Relaxed structures: MgZnSn2As4

Biaxial strain was applied to MgZnSn2As4 in the (100) plane. Positive strain is tensile. The atoms and the rest of the lattice relaxed, so that the only stress is the imposed one.

MgZnSn2As4 (I-4), relaxed in r2SCAN+D3(BJ)-ATM (our DFT code):
{"group": "I-4", "cell": {"a": 5.939, "c": 11.85}, "sites": [["As", "8g", 0.2376, 0.7591, 0.1212], ["Mg", "2c", 0, 0.5, 0.25], ["Sn", "2b", 0, 0, 0.5], ["Sn", "2d", 0, 0.5, 0.75], ["Zn", "2a", 0, 0, 0]]}

MgZnSn2As4 (I-4), relaxed in LC-ωPBE (our DFT code):
{"group": "I-4", "cell": {"a": 5.875, "c": 11.673}, "sites": [["As", "8g", 0.2407, 0.2428, 0.8789], ["Mg", "2c", 0, 0.5, 0.25], ["Sn", "2b", 0, 0, 0.5], ["Sn", "2d", 0, 0.5, 0.75], ["Zn", "2a", 0, 0, 0]]}

MgZnSn2As4 (I-4), relaxed in LDA (SIESTA):
{"group": "I-4", "cell": {"a": 5.929, "c": 11.855}, "sites": [["As", "8g", 0.2354, 0.7597, 0.121], ["Mg", "2c", 0, 0.5, 0.25], ["Sn", "2b", 0, 0, 0.5], ["Sn", "2d", 0, 0.5, 0.75], ["Zn", "2a", 0, 0, 0]]}

MgZnSn2As4 (I-4), -1% biaxial strain in the (100) plane, relaxed in r2SCAN (our DFT code):
{"group": "C2", "cell": {"a": 8.438, "b": 11.779, "c": 5.905, "beta": 134.39}, "sites": [["As", "4c", 0.2396, 0.8787, 0.9985], ["As", "4c", 0.2406, 0.1212, 0.477], ["Mg", "2b", 0, 0.7505, 0.5], ["Sn", "2a", 0, 0.5007, 0], ["Sn", "2b", 0, 0.2497, 0.5], ["Zn", "2a", 0, 0.9992, 0]]}

MgZnSn2As4 (I-4), -1% biaxial strain in the (100) plane, relaxed in PBEsol (our DFT code):
{"group": "C2", "cell": {"a": 8.411, "b": 11.762, "c": 5.885, "beta": 134.37}, "sites": [["As", "4c", 0.2382, 0.8792, 0.9981], ["As", "4c", 0.2395, 0.1208, 0.4741], ["Mg", "2b", 0, 0.7506, 0.5], ["Sn", "2a", 0, 0.5008, 0], ["Sn", "2b", 0, 0.2497, 0.5], ["Zn", "2a", 0, 0.999, 0]]}

MgZnSn2As4 (I-4), -1% biaxial strain in the (100) plane, relaxed in r2SCAN+D3(BJ)-ATM (our DFT code):
{"group": "C2", "cell": {"a": 8.402, "b": 11.731, "c": 5.88, "beta": 134.39}, "sites": [["As", "4c", 0.2391, 0.8787, 0.998], ["As", "4c", 0.2406, 0.1212, 0.4766], ["Mg", "2b", 0, 0.7505, 0.5], ["Sn", "2a", 0, 0.5007, 0], ["Sn", "2b", 0, 0.2497, 0.5], ["Zn", "2a", 0, 0.9992, 0]]}

MgZnSn2As4 (I-4), -1% biaxial strain in the (100) plane, relaxed in LC-ωPBE (our DFT code):
{"group": "C2", "cell": {"a": 8.312, "b": 11.555, "c": 5.817, "beta": 134.4}, "sites": [["As", "4c", 0.2405, 0.1211, 0.4817], ["As", "4c", 0.2441, 0.8789, 0.0031], ["Mg", "2b", 0, 0.7505, 0.5], ["Sn", "2a", 0, 0.5007, 0], ["Sn", "2b", 0, 0.2497, 0.5], ["Zn", "2a", 0, 0.9992, 0]]}

MgZnSn2As4 (I-4), -1% biaxial strain in the (100) plane, relaxed in HSE06 (VASP):
{"group": "C2", "cell": {"a": 8.448, "b": 11.768, "c": 5.913, "beta": 134.4}, "sites": [["As", "4c", 0.2418, 0.1217, 0.4807], ["As", "4c", 0.2419, 0.8783, 0.9997], ["Mg", "2b", 0, 0.7505, 0.5], ["Sn", "2a", 0, 0.5006, 0], ["Sn", "2b", 0, 0.2497, 0.5], ["Zn", "2a", 0, 0.9993, 0]]}

MgZnSn2As4 (I-4), -1% biaxial strain in the (100) plane, relaxed in LDA (SIESTA):
{"group": "C2", "cell": {"a": 8.389, "b": 11.736, "c": 5.869, "beta": 134.37}, "sites": [["As", "4c", 0.2373, 0.8789, 0.9968], ["As", "4c", 0.2401, 0.121, 0.4737], ["Mg", "2b", 0, 0.7506, 0.5], ["Sn", "2a", 0, 0.5008, 0], ["Sn", "2b", 0, 0.2496, 0.5], ["Zn", "2a", 0, 0.9992, 0]]}

MgZnSn2As4 (I-4), +1% biaxial strain in the (100) plane, relaxed in r2SCAN (our DFT code):
{"group": "C2", "cell": {"a": 8.43, "b": 12.017, "c": 5.899, "beta": 134.39}, "sites": [["As", "4c", 0.2396, 0.1212, 0.9985], ["As", "4c", 0.2406, 0.8788, 0.4771], ["Mg", "2b", 0, 0.2495, 0.5], ["Sn", "2a", 0, 0.4994, 0], ["Sn", "2b", 0, 0.7503, 0.5], ["Zn", "2a", 0, 0.0007, 0]]}

MgZnSn2As4 (I-4), +1% biaxial strain in the (100) plane, relaxed in PBEsol (our DFT code):
{"group": "C2", "cell": {"a": 8.398, "b": 12.0, "c": 5.874, "beta": 134.36}, "sites": [["As", "4c", 0.2381, 0.1207, 0.998], ["As", "4c", 0.2395, 0.8793, 0.4741], ["Mg", "2b", 0, 0.2495, 0.5], ["Sn", "2a", 0, 0.4993, 0], ["Sn", "2b", 0, 0.7503, 0.5], ["Zn", "2a", 0, 0.0009, 0]]}

MgZnSn2As4 (I-4), +1% biaxial strain in the (100) plane, relaxed in r2SCAN+D3(BJ)-ATM (our DFT code):
{"group": "C2", "cell": {"a": 8.393, "b": 11.968, "c": 5.872, "beta": 134.38}, "sites": [["As", "4c", 0.2391, 0.1212, 0.998], ["As", "4c", 0.2406, 0.8788, 0.4766], ["Mg", "2b", 0, 0.2495, 0.5], ["Sn", "2a", 0, 0.4994, 0], ["Sn", "2b", 0, 0.7503, 0.5], ["Zn", "2a", 0, 0.0008, 0]]}

MgZnSn2As4 (I-4), +1% biaxial strain in the (100) plane, relaxed in LC-ωPBE (our DFT code):
{"group": "C2", "cell": {"a": 8.304, "b": 11.788, "c": 5.809, "beta": 134.38}, "sites": [["As", "4c", 0.2404, 0.879, 0.4818], ["As", "4c", 0.2445, 0.1211, 0.0035], ["Mg", "2b", 0, 0.2495, 0.5], ["Sn", "2a", 0, 0.4993, 0], ["Sn", "2b", 0, 0.7503, 0.5], ["Zn", "2a", 0, 0.0009, 0]]}

MgZnSn2As4 (I-4), +1% biaxial strain in the (100) plane, relaxed in HSE06 (VASP):
{"group": "C2", "cell": {"a": 8.442, "b": 12.006, "c": 5.908, "beta": 134.39}, "sites": [["As", "4c", 0.2418, 0.8784, 0.4809], ["As", "4c", 0.242, 0.1217, 0.9998], ["Mg", "2b", 0, 0.2495, 0.5], ["Sn", "2a", 0, 0.4994, 0], ["Sn", "2b", 0, 0.7503, 0.5], ["Zn", "2a", 0, 0.0007, 0]]}

MgZnSn2As4 (I-4), +1% biaxial strain in the (100) plane, relaxed in LDA (SIESTA):
{"group": "C2", "cell": {"a": 8.375, "b": 11.973, "c": 5.859, "beta": 134.36}, "sites": [["As", "4c", 0.2371, 0.121, 0.9967], ["As", "4c", 0.24, 0.8791, 0.4736], ["Mg", "2b", 0, 0.2494, 0.5], ["Sn", "2a", 0, 0.4993, 0], ["Sn", "2b", 0, 0.7504, 0.5], ["Zn", "2a", 0, 0.0008, 0]]}

MgZnSn2As4 (I-4), +2% biaxial strain in the (100) plane, relaxed in r2SCAN (our DFT code):
{"group": "C2", "cell": {"a": 8.425, "b": 12.136, "c": 5.832, "beta": 133.77}, "sites": [["As", "4c", 0.2404, 0.8789, 0.4754], ["As", "4c", 0.241, 0.1212, 0.9997], ["Mg", "2b", 0, 0.2491, 0.5], ["Sn", "2a", 0, 0.4989, 0], ["Sn", "2b", 0, 0.7505, 0.5], ["Zn", "2a", 0, 0.0013, 0]]}

MgZnSn2As4 (I-4), +2% biaxial strain in the (100) plane, relaxed in PBEsol (our DFT code):
{"group": "C2", "cell": {"a": 8.389, "b": 12.119, "c": 5.803, "beta": 133.72}, "sites": [["As", "4c", 0.2392, 0.8794, 0.4719], ["As", "4c", 0.2397, 0.1207, 0.9994], ["Mg", "2b", 0, 0.249, 0.5], ["Sn", "2a", 0, 0.4986, 0], ["Sn", "2b", 0, 0.7505, 0.5], ["Zn", "2a", 0, 0.0016, 0]]}

MgZnSn2As4 (I-4), +2% biaxial strain in the (100) plane, relaxed in r2SCAN+D3(BJ)-ATM (our DFT code):
{"group": "C2", "cell": {"a": 8.386, "b": 12.087, "c": 5.804, "beta": 133.75}, "sites": [["As", "4c", 0.2404, 0.8789, 0.4748], ["As", "4c", 0.2405, 0.1212, 0.9992], ["Mg", "2b", 0, 0.2491, 0.5], ["Sn", "2a", 0, 0.4988, 0], ["Sn", "2b", 0, 0.7505, 0.5], ["Zn", "2a", 0, 0.0014, 0]]}

MgZnSn2As4 (I-4), +2% biaxial strain in the (100) plane, relaxed in LC-ωPBE (our DFT code):
{"group": "C2", "cell": {"a": 8.298, "b": 11.905, "c": 5.743, "beta": 133.76}, "sites": [["As", "4c", 0.2402, 0.879, 0.4804], ["As", "4c", 0.246, 0.121, 0.0047], ["Mg", "2b", 0, 0.249, 0.5], ["Sn", "2a", 0, 0.4987, 0], ["Sn", "2b", 0, 0.7506, 0.5], ["Zn", "2a", 0, 0.0015, 0]]}

MgZnSn2As4 (I-4), +2% biaxial strain in the (100) plane, relaxed in HSE06 (VASP):
{"group": "C2", "cell": {"a": 8.438, "b": 12.125, "c": 5.842, "beta": 133.78}, "sites": [["As", "4c", 0.2416, 0.8784, 0.4793], ["As", "4c", 0.2434, 0.1217, 0.001], ["Mg", "2b", 0, 0.2491, 0.5], ["Sn", "2a", 0, 0.4989, 0], ["Sn", "2b", 0, 0.7505, 0.5], ["Zn", "2a", 0, 0.0013, 0]]}

MgZnSn2As4 (I-4), +2% biaxial strain in the (100) plane, relaxed in LDA (SIESTA):
{"group": "C2", "cell": {"a": 8.366, "b": 12.092, "c": 5.788, "beta": 133.71}, "sites": [["As", "4c", 0.2388, 0.121, 0.9982], ["As", "4c", 0.2398, 0.8791, 0.4713], ["Mg", "2b", 0, 0.2489, 0.5], ["Sn", "2a", 0, 0.4986, 0], ["Sn", "2b", 0, 0.7507, 0.5], ["Zn", "2a", 0, 0.0016, 0]]}

MgZnSn2As4 (I-4), +2% biaxial strain in the (100) plane, other dimensions held, relaxed in r2SCAN (our DFT code):
{"group": "C2", "cell": {"a": 8.52, "b": 12.136, "c": 5.965, "beta": 134.43}, "sites": [["As", "4c", 0.2406, 0.1212, 0.0027], ["As", "4c", 0.2406, 0.8788, 0.4816], ["Mg", "2b", 0, 0.7504, 0.5], ["Sn", "2a", 0, 0.5005, 0], ["Sn", "2b", 0, 0.2497, 0.5], ["Zn", "2a", 0, 0.9994, 0]]}

MgZnSn2As4 (I-4), +2% biaxial strain in the (100) plane, other dimensions held, relaxed in PBEsol (our DFT code):
{"group": "C2", "cell": {"a": 8.491, "b": 12.119, "c": 5.944, "beta": 134.43}, "sites": [["As", "4c", 0.2391, 0.8793, 0.4789], ["As", "4c", 0.2394, 0.1207, 0.0032], ["Mg", "2b", 0, 0.7504, 0.5], ["Sn", "2a", 0, 0.5005, 0], ["Sn", "2b", 0, 0.2498, 0.5], ["Zn", "2a", 0, 0.9993, 0]]}

MgZnSn2As4 (I-4), +2% biaxial strain in the (100) plane, other dimensions held, relaxed in r2SCAN+D3(BJ)-ATM (our DFT code):
{"group": "C2", "cell": {"a": 8.484, "b": 12.087, "c": 5.939, "beta": 134.43}, "sites": [["As", "4c", 0.2401, 0.8788, 0.4811], ["As", "4c", 0.2406, 0.1212, 0.0032], ["Mg", "2b", 0, 0.7504, 0.5], ["Sn", "2a", 0, 0.5005, 0], ["Sn", "2b", 0, 0.2498, 0.5], ["Zn", "2a", 0, 0.9994, 0]]}

MgZnSn2As4 (I-4), +2% biaxial strain in the (100) plane, other dimensions held, relaxed in LC-ωPBE (our DFT code):
{"group": "C2", "cell": {"a": 8.394, "b": 11.905, "c": 5.876, "beta": 134.43}, "sites": [["As", "4c", 0.2404, 0.121, 0.9971], ["As", "4c", 0.2458, 0.879, 0.4866], ["Mg", "2b", 0, 0.7504, 0.5], ["Sn", "2a", 0, 0.5005, 0], ["Sn", "2b", 0, 0.2497, 0.5], ["Zn", "2a", 0, 0.9994, 0]]}

MgZnSn2As4 (I-4), +2% biaxial strain in the (100) plane, other dimensions held, relaxed in HSE06 (VASP):
{"group": "C2", "cell": {"a": 8.531, "b": 12.125, "c": 5.973, "beta": 134.43}, "sites": [["As", "4c", 0.2418, 0.1216, 0.0013], ["As", "4c", 0.2432, 0.8783, 0.4854], ["Mg", "2b", 0, 0.7504, 0.5], ["Sn", "2a", 0, 0.5005, 0], ["Sn", "2b", 0, 0.2497, 0.5], ["Zn", "2a", 0, 0.9994, 0]]}

MgZnSn2As4 (I-4), +2% biaxial strain in the (100) plane, other dimensions held, relaxed in LDA (SIESTA):
{"group": "C2", "cell": {"a": 8.469, "b": 12.092, "c": 5.929, "beta": 134.43}, "sites": [["As", "4c", 0.2381, 0.8791, 0.4782], ["As", "4c", 0.2399, 0.1209, 0.0048], ["Mg", "2b", 0, 0.7505, 0.5], ["Sn", "2a", 0, 0.5005, 0], ["Sn", "2b", 0, 0.2497, 0.5], ["Zn", "2a", 0, 0.9994, 0]]}
